Relaxed structures: KSnH

Biaxial strain was applied to KSnH in the (001) plane. Positive strain is tensile. Indices refer to the conventional cell of the ordered crystal (Ama2). The atoms and the rest of the lattice relaxed, so that the only stress is the imposed one.

KSnH (Ama2), relaxed in LDA (our DFT code):
{"group": "Ama2", "cell": {"a": 4.615, "b": 12.691, "c": 5.108}, "sites": [["H", "4b", 0.25, 0.4238, 0.6669], ["K", "4b", 0.25, 0.1415, 0.009], ["Sn", "4b", 0.25, 0.4271, 0.0204]]}

KSnH (Ama2), -1% biaxial strain in the (001) plane, relaxed in HSE06 (our DFT code):
{"group": "Ama2", "cell": {"a": 4.616, "b": 13.011, "c": 5.569}, "sites": [["H", "4b", 0.25, 0.4083, 0.6911], ["K", "4b", 0.25, 0.1425, 0.9941], ["Sn", "4b", 0.25, 0.4286, 0.0112]]}

KSnH (Ama2), -1% biaxial strain in the (001) plane, relaxed in PBEsol (VASP):
{"group": "Ama2", "cell": {"a": 4.618, "b": 12.844, "c": 5.336}, "sites": [["H", "4b", 0.25, 0.419, 0.6777], ["K", "4b", 0.25, 0.1417, 0.0023], ["Sn", "4b", 0.25, 0.4272, 0.0164]]}

KSnH (Ama2), -1% biaxial strain in the (001) plane, relaxed in r2SCAN (our DFT code):
{"group": "Ama2", "cell": {"a": 4.644, "b": 12.945, "c": 5.474}, "sites": [["H", "4b", 0.25, 0.4168, 0.6847], ["K", "4b", 0.25, 0.1402, 0.9989], ["Sn", "4b", 0.25, 0.4274, 0.0127]]}

KSnH (Ama2), -1% biaxial strain in the (001) plane, relaxed in LDA (our DFT code):
{"group": "Ama2", "cell": {"a": 4.568, "b": 12.564, "c": 5.163}, "sites": [["H", "4b", 0.25, 0.4217, 0.6704], ["K", "4b", 0.25, 0.1411, 0.0064], ["Sn", "4b", 0.25, 0.4262, 0.0196]]}

KSnH (Ama2), -2% biaxial strain in the (001) plane, relaxed in HSE06 (our DFT code):
{"group": "Ama2", "cell": {"a": 4.57, "b": 12.88, "c": 5.622}, "sites": [["H", "4b", 0.25, 0.4042, 0.6948], ["K", "4b", 0.25, 0.1425, 0.9911], ["Sn", "4b", 0.25, 0.4279, 0.0105]]}

KSnH (Ama2), -2% biaxial strain in the (001) plane, relaxed in PBEsol (VASP):
{"group": "Ama2", "cell": {"a": 4.572, "b": 12.714, "c": 5.396}, "sites": [["H", "4b", 0.25, 0.4156, 0.6814], ["K", "4b", 0.25, 0.1414, 0.9995], ["Sn", "4b", 0.25, 0.4264, 0.0155]]}

KSnH (Ama2), -2% biaxial strain in the (001) plane, relaxed in r2SCAN (our DFT code):
{"group": "Ama2", "cell": {"a": 4.597, "b": 12.814, "c": 5.527}, "sites": [["H", "4b", 0.25, 0.4132, 0.6879], ["K", "4b", 0.25, 0.1402, 0.9963], ["Sn", "4b", 0.25, 0.4267, 0.0121]]}

KSnH (Ama2), -2% biaxial strain in the (001) plane, relaxed in LDA (our DFT code):
{"group": "Ama2", "cell": {"a": 4.522, "b": 12.438, "c": 5.222}, "sites": [["H", "4b", 0.25, 0.4193, 0.6741], ["K", "4b", 0.25, 0.1406, 0.0035], ["Sn", "4b", 0.25, 0.4253, 0.0187]]}

KSnH (Ama2), -3% biaxial strain in the (001) plane, relaxed in HSE06 (our DFT code) (doubtful: the cells may differ in a second way, such as a distortion that only some of them made, so their differences needn't come from the stated change):
{"group": "Ama2", "cell": {"a": 4.523, "b": 12.748, "c": 5.769}, "sites": [["H", "4b", 0.25, 0.3718, 0.7155], ["K", "4b", 0.25, 0.1449, 0.979], ["Sn", "4b", 0.25, 0.4291, 0.0019]]}

KSnH (Ama2), -3% biaxial strain in the (001) plane, relaxed in PBEsol (VASP):
{"group": "Ama2", "cell": {"a": 4.525, "b": 12.584, "c": 5.46}, "sites": [["H", "4b", 0.25, 0.4119, 0.6854], ["K", "4b", 0.25, 0.141, 0.9963], ["Sn", "4b", 0.25, 0.4256, 0.0147]]}

KSnH (Ama2), -3% biaxial strain in the (001) plane, relaxed in r2SCAN (our DFT code):
{"group": "Ama2", "cell": {"a": 4.55, "b": 12.683, "c": 5.581}, "sites": [["H", "4b", 0.25, 0.4094, 0.6914], ["K", "4b", 0.25, 0.1399, 0.9935], ["Sn", "4b", 0.25, 0.4259, 0.0115]]}

KSnH (Ama2), -3% biaxial strain in the (001) plane, relaxed in LDA (our DFT code) (doubtful: it relaxed to a cell whose proportions differ from the given one's by over 8%):
{"group": "Ama2", "cell": {"a": 4.476, "b": 12.311, "c": 5.283}, "sites": [["H", "4b", 0.25, 0.4165, 0.6779], ["K", "4b", 0.25, 0.1399, 0.0006], ["Sn", "4b", 0.25, 0.4244, 0.0179]]}

KSnH (Ama2), -3% biaxial strain in the (001) plane, other dimensions held, relaxed in HSE06 (our DFT code):
{"group": "Ama2", "cell": {"a": 4.523, "b": 12.748, "c": 5.522}, "sites": [["H", "4b", 0.25, 0.4079, 0.6903], ["K", "4b", 0.25, 0.1428, 0.9936], ["Sn", "4b", 0.25, 0.4269, 0.0126]]}

KSnH (Ama2), -3% biaxial strain in the (001) plane, other dimensions held, relaxed in PBEsol (VASP):
{"group": "Ama2", "cell": {"a": 4.525, "b": 12.584, "c": 5.284}, "sites": [["H", "4b", 0.25, 0.4193, 0.6763], ["K", "4b", 0.25, 0.1422, 0.0024], ["Sn", "4b", 0.25, 0.4255, 0.0177]]}

KSnH (Ama2), -3% biaxial strain in the (001) plane, other dimensions held, relaxed in r2SCAN (our DFT code):
{"group": "Ama2", "cell": {"a": 4.55, "b": 12.683, "c": 5.426}, "sites": [["H", "4b", 0.25, 0.4162, 0.6838], ["K", "4b", 0.25, 0.1407, 0.9985], ["Sn", "4b", 0.25, 0.4258, 0.0141]]}

KSnH (Ama2), -3% biaxial strain in the (001) plane, other dimensions held, relaxed in LDA (our DFT code):
{"group": "Ama2", "cell": {"a": 4.476, "b": 12.311, "c": 5.108}, "sites": [["H", "4b", 0.25, 0.4218, 0.6688], ["K", "4b", 0.25, 0.1418, 0.0066], ["Sn", "4b", 0.25, 0.4246, 0.0209]]}
